Relaxed structures: Sc3Ru2Au

Films of Sc3Ru2Au were cut with (110) or (101) faces. Each has the bulk's composition, and bare surfaces. Indices refer to the conventional cell of the ordered crystal (P4/mmm). The in-plane lattice was held at the bulk's, and all atoms relaxed.

The (110) surface of Sc3Ru2Au (P4/mmm), 9.2 Å film, relaxed in r2SCAN:
24
Lattice="9.672 0 0 0 4.6204 0 0 0 19.8689" pbc="T T F"
Sc 3.079 2.31 6.44
Sc 6.593 2.31 6.44
Au 4.836 0 6.49
Ru 1.598 0 6.641
Ru 8.074 0 6.641
Sc 0 2.31 6.598
Au 4.836 2.31 8.72
Sc 0 0 8.819
Sc 3.092 0 8.769
Sc 6.58 0 8.769
Ru 1.636 2.31 8.779
Ru 8.036 2.31 8.779
Ru 1.636 0 11.09
Au 4.836 0 11.149
Ru 8.036 0 11.09
Sc 0 2.31 11.05
Sc 3.092 2.31 11.1
Sc 6.58 2.31 11.1
Ru 1.598 2.31 13.227
Ru 8.074 2.31 13.227
Sc 0 0 13.271
Sc 3.079 0 13.429
Sc 6.593 0 13.429
Au 4.836 2.31 13.379

The (110) surface of Sc3Ru2Au (P4/mmm), 9.2 Å film, relaxed in PBEsol:
24
Lattice="9.5962 0 0 0 4.5796 0 0 0 19.8689" pbc="T T F"
Au 4.798 0 6.528
Sc 3.048 2.29 6.46
Sc 6.548 2.29 6.46
Sc 0 2.29 6.62
Ru 1.586 0 6.681
Ru 8.01 0 6.681
Au 4.798 2.29 8.723
Sc 0 0 8.831
Sc 3.07 0 8.782
Sc 6.526 0 8.782
Ru 1.622 2.29 8.784
Ru 7.974 2.29 8.784
Sc 0 2.29 11.038
Ru 1.622 0 11.085
Au 4.798 0 11.146
Ru 7.974 0 11.085
Sc 3.07 2.29 11.086
Sc 6.526 2.29 11.086
Sc 0 0 13.249
Ru 1.586 2.29 13.188
Ru 8.01 2.29 13.188
Au 4.798 2.29 13.341
Sc 3.048 0 13.409
Sc 6.548 0 13.409

The (101) surface of Sc3Ru2Au (P4/mmm), 12.3 Å film, relaxed in r2SCAN:
24
Lattice="10.209 0 0 0 3.2672 0 0 0 24.2499" pbc="T T F"
Sc 6.298 0 6.67
Ru 1.158 1.634 6.8
Au 4.113 1.634 7.387
Sc 9.384 0 7.505
Ru 7.177 1.634 8.435
Sc 2.002 0 8.517
Sc 5.2 0 9.588
Ru 10.187 1.634 9.573
Sc 8.131 0 10.572
Au 3.039 1.634 10.648
Sc 0.804 0 11.557
Ru 6.09 1.634 11.584
Sc 4.189 0 12.692
Ru 9.111 1.634 12.666
Au 1.953 1.634 13.602
Sc 7.07 0 13.678
Sc 10.001 0 14.662
Ru 5.015 1.634 14.676
Sc 2.991 0 15.733
Ru 8.024 1.634 15.815
Sc 5.818 0 16.745
Au 0.88 1.634 16.863
Ru 3.834 1.634 17.45
Sc 8.903 0 17.58

The (101) surface of Sc3Ru2Au (P4/mmm), 12.3 Å film, relaxed in PBEsol:
24
Lattice="10.1278 0 0 0 3.2383 0 0 0 24.2499" pbc="T T F"
Sc 6.246 0 6.708
Ru 1.146 1.619 6.858
Au 4.067 1.619 7.417
Sc 9.303 0 7.53
Ru 7.115 1.619 8.471
Sc 1.985 0 8.56
Sc 5.15 0 9.6
Ru 10.09 1.619 9.593
Sc 8.06 0 10.583
Au 3.014 1.619 10.67
Sc 0.791 0 11.561
Ru 6.045 1.619 11.587
Sc 4.162 0 12.689
Ru 9.036 1.619 12.663
Au 1.939 1.619 13.58
Sc 7.02 0 13.667
Sc 9.93 0 14.65
Ru 4.991 1.619 14.657
Sc 2.968 0 15.69
Ru 7.966 1.619 15.779
Sc 5.777 0 16.72
Au 0.886 1.619 16.833
Ru 3.807 1.619 17.391
Sc 8.835 0 17.542
